Hg4S2SeTe (Amm2)

This crystal was derived from Cd4S2SeTe (Amm2; itself made from CdTe by substitution) by replacing Cd by Hg.

Method
VASP relaxed the cell in r2SCAN, with PBE PAW potentials (S, Se, Te, Hg), a 450 eV cutoff, Gaussian smearing of 0.02 eV. A copy was also relaxed with PBEsol (VASP) and the machine-learned potential PET-OMat-S.

Computing times, on virtual CPUs of a shared Intel Xeon server
Method | k-points | One run
r2SCAN (VASP) | 6×4×4 | 4.4 min on 1 CPU
PBEsol (VASP) | 6×4×4 | 1.7 min on 1 CPU
r2SCAN+D3(BJ) (VASP) | 6×4×4 | 5.5 min on 1 CPU
r2SCAN0 (VASP) | 4×2×2 | 3.2 min on 8 CPUs
PET-OMat-S | n/a | under 1 s on 1 CPU
One run is the wall time to compute the 8-atom cell from scratch, at fixed geometry with those k-points, plus any analysis of its bands, orbitals and charges, which differs between methods.

The formation energy's elemental references include the S8 molecule.

Structure
The crystal is orthorhombic (Amm2). Its primitive cell in POSCAR format:
Hg4S2SeTe
1.0
-4.3594 0 0
0 4.3615 -6.1631
0 -4.3615 -6.1631
S Se Hg Te
2 1 4 1
Direct
0 0.1231 0.6272
0 0.6272 0.1231
0.5 0.1255 0.1255
0 0.9965 0.9965
0.5 0.5027 0.0166
0.5 0.0166 0.5027
0 0.4836 0.4836
0.5 0.6248 0.6248

Properties
Property | Method and value
Formation energy (eV/atom) | r2SCAN gives −0.182, PBEsol gives −0.150, PET-OMat-S gives −0.132
Volume per atom (Å³) | r2SCAN gives 29.30, PBEsol gives 28.56, PET-OMat-S gives 30.35
Bulk modulus (GPa) | PET-OMat-S gives 42

It has no band gap in r2SCAN.

Stability
At 0 K, PET-OMat-S finds no imaginary vibration in a supercell of 16 atoms.